Relaxed structures: SrFeO2

In SrFeO2, the spins of the Fe atoms were started parallel, alternating in sign from one plane of Fe to the next, or absent. The atoms, the lattice and the sizes of the moments relaxed in each state.

SrFeO2 (P4/mmm), spins ferromagnetic, relaxed in PBE (VASP):
{"group": "P4/mmm", "cell": {"a": 3.923, "c": 3.525}, "sites": [["Fe", "1a", 0, 0, 0], ["O", "2f", 0, 0.5, 0], ["Sr", "1d", 0.5, 0.5, 0.5]]}

SrFeO2 (P4/mmm), spins alternating (001) planes, relaxed in PBE (VASP):
{"group": "P4/mmm", "cell": {"a": 3.92, "c": 3.588}, "sites": [["Fe", "1a", 0, 0, 0], ["O", "2f", 0, 0.5, 0], ["Sr", "1d", 0.5, 0.5, 0.5]]}

SrFeO2 (started in P4/mmm), spins alternating (100) planes, relaxed in PBE (VASP):
{"group": "Pmmm", "cell": {"a": 3.563, "b": 3.863, "c": 3.977}, "sites": [["Fe", "1a", 0, 0, 0], ["O", "1c", 0, 0, 0.5], ["O", "1e", 0, 0.5, 0], ["Sr", "1h", 0.5, 0.5, 0.5]]}

SrFeO2 (P4/mmm), spins alternating (110) planes, relaxed in PBE (VASP):
{"group": "P4/mmm", "cell": {"a": 3.984, "c": 3.521}, "sites": [["Fe", "1a", 0, 0, 0], ["O", "2f", 0, 0.5, 0], ["Sr", "1d", 0.5, 0.5, 0.5]]}

SrFeO2 (P4/mmm), no spin, relaxed in PBE (VASP):
{"group": "P4/mmm", "cell": {"a": 3.769, "c": 3.678}, "sites": [["Fe", "1a", 0, 0, 0], ["O", "2f", 0, 0.5, 0], ["Sr", "1d", 0.5, 0.5, 0.5]]}
